Mg2Co (P6222)

This crystal was derived from Mg2Ni (P6222) by replacing Ni by Co.

We optimised the atoms and lattice with plane-wave PBEsol, keeping the symmetry. We then ran r2SCAN on the result. For comparison we relaxed it with the machine-learned potential MACE-MPA-0.

Computing times, on virtual CPUs of a shared Intel Xeon (Granite Rapids) server
Method | k-points | One run
PBEsol | 7×7×2 | 88 s on 6 CPUs
r2SCAN | 7×7×2 | 4.9 min on 2 CPUs
MACE-MPA-0 | n/a | under 1 s on 1 CPU
One run is the wall time to compute the 18-atom cell from scratch, at fixed geometry with those k-points, plus any analysis of its bands, orbitals and charges, which differs between methods.

Bulk Mg2Co was computed with parallel spins. At its relaxed geometry under PBEsol, one antiparallel start ends within 15 meV per magnetic atom, so the true order is left open.

Method | Formation energy (eV/atom) | Spin moment per atom (μB) | Volume per atom (Å³) | Bulk modulus (GPa)
PBEsol | 0.073 | 0.33 | 16.63 | n/a
MACE-MPA-0 | 0.035 | n/a | 17.17 | 65
r2SCAN | n/a | 0.36 | n/a | n/a

It has no band gap in PBEsol, and the states at the Fermi level are mainly Co d. The force field EAM disagrees on the volume per atom, giving 19.13 Å³.

At 0 K, MACE-MPA-0 finds no imaginary vibration in a supercell of 72 atoms. In PBEsol it is unstable against its elements.

The crystal is hexagonal (P6222). Its primitive cell in extended XYZ format, in Å:
18
Lattice="2.5472 0 4.4118 -5.0943 0 0 0 -13.322 0" pbc="T T T"
Mg 1.274 -1.535 2.206
Mg -1.274 -5.976 2.206
Mg -2.547 -10.416 0
Mg 1.274 -11.787 2.206
Mg -1.274 -2.906 2.206
Mg -2.547 -7.346 0
Mg -1.258 0 0.726
Mg 1.289 -4.441 3.685
Mg 0 -8.881 1.453
Mg -2.547 -8.881 2.959
Mg -3.836 -4.441 0.726
Mg -1.289 0 3.685
Co 0 -2.22 0
Co 0 -6.661 0
Co 0 -11.102 0
Co -2.547 -2.22 0
Co 1.274 -6.661 2.206
Co -1.274 -11.102 2.206